PbSrZr2O6 (Cmmm)

PbSrZr2O6 was derived from BaSrZr2O6 (Amm2; itself made from BaTiO3 by substitution) by rearranging the Sr and Ba atoms into a pattern of space group Fm-3m, then relaxing it anew from a structure of space group Cmmm, then replacing Ba by Pb.

How was it computed?
r2SCAN: meta-GGA DFT (VASP), gave the structure
PBE0@PBE: hybrid DFT (GPAW), at the r2SCAN geometry
PBEsol: plane-wave DFT (VASP), relaxed for itself

Computing times, on virtual CPUs of a shared Intel Xeon server
Method | k-points | One run
r2SCAN (VASP) | 4×4×6 | not given
r2SCAN (GPAW) | 4×4×6 | 11 min on 8 CPUs
PBEsol (VASP) | 4×4×6 | not given
MS2 (VASP) | 4×4×6 | not given
PBE0@PBE (GPAW) | 3×3×4 | 3.7 min on 4 CPUs
One run is the wall time to compute the 10-atom cell from scratch, at fixed geometry with those k-points, plus any analysis of its bands, orbitals and charges, which differs between methods.

A machine-learned potential finds that this structure, once disturbed, distorts and gains at least 15 meV per atom. The PBE0@PBE k-mesh misses a band edge, which was reached by a step of 0.78 eV along the r2SCAN bands. Spin-orbit coupling is left out of the properties listed below, though the crystal holds Pb.

Where are the atoms?
The crystal is orthorhombic (Cmmm). Its primitive cell in POSCAR format:
PbSrZr2O6
1.0
4.116 -4.0785 0
4.116 4.0785 0
0 0 4.1976
O Sr Zr Pb
6 1 2 1
Direct
0.5 0 0.5
0 0.5 0.5
0.3066 0.3066 0
0.6934 0.6934 0
0.1988 0.8012 0
0.8012 0.1988 0
0.5 0.5 0.5
0.5 0 0
0 0.5 0
0 0 0.5

What does the calculation predict?
Property | Method and value
Band gap (eV) | r2SCAN gives 3.54, PBE0@PBE gives 5.03, PBEsol gives 2.96
Formation energy (eV/atom) | r2SCAN gives −3.185, PBEsol gives −2.978
Volume per atom (Å³) | r2SCAN gives 14.09, PBEsol gives 13.88
Bulk modulus (GPa) | PBEsol gives 159
Harmonic-mean hole mass (m_e) | r2SCAN gives 0.55

In r2SCAN the gap is nearly direct; the valence edge is mainly O p and Pb s.

What is known of its stability?
At 0 K, PBEsol finds it unstable, with imaginary vibration at the zone centre (down to 86i cm⁻¹).